Relaxed structures: Mg

The amount of Ag in Mg was varied, by putting it in place of one Mg atom in cells of 36, 24 and 16 atoms. In each cell the atoms and the lattice relaxed.

Ag substituting for Mg in Mg (P63/mmc), 2.78% Ag, relaxed in PBEsol (VASP):
{"group": "P-6m2", "cell": {"a": 9.505, "c": 10.187}, "sites": [["Ag", "1a", 0, 0, 0], ["Mg", "1b", 0, 0, 0.5], ["Mg", "1c", "1/3", "2/3", 0], ["Mg", "1d", "1/3", "2/3", 0.5], ["Mg", "1e", "2/3", "1/3", 0], ["Mg", "1f", "2/3", "1/3", 0.5], ["Mg", "6l", 0.3288, 0.0022, 0], ["Mg", "6m", 0.0011, 0.3332, 0.5], ["Mg", "6n", 0.1089, 0.2178, 0.2444], ["Mg", "6n", 0.1109, 0.5554, 0.2486], ["Mg", "6n", 0.4456, 0.2228, 0.2515]]}

Ag substituting for Mg in Mg (P63/mmc), 4.17% Ag, relaxed in PBEsol (VASP):
{"group": "R32", "cell": {"a": 10.917, "c": 15.317}, "sites": [["Ag", "3a", 0, 0, 0], ["Mg", "6c", 0, 0, 0.3329], ["Mg", "9d", 0, 0.4984, 0], ["Mg", "9e", 0, 0.1686, 0.5], ["Mg", "9e", 0, 0.669, 0.5], ["Mg", "18f", 0.0016, 0.1644, 0.8365], ["Mg", "18f", 0.0059, 0.5042, 0.6663]]}

Ag substituting for Mg in Mg (P63/mmc), 6.25% Ag, relaxed in PBEsol (VASP):
{"group": "Fmm2", "cell": {"a": 10.151, "b": 12.559, "c": 10.885}, "sites": [["Ag", "4a", 0, 0, 0.9594], ["Mg", "4a", 0, 0, 0.4581], ["Mg", "8b", 0.25, 0.25, 0.2889], ["Mg", "8c", 0, 0.1212, 0.2057], ["Mg", "8c", 0, 0.125, 0.7102], ["Mg", "8c", 0, 0.2455, 0.9571], ["Mg", "8d", 0.2424, 0, 0.7972], ["Mg", "16e", 0.2464, 0.1228, 0.0411]]}
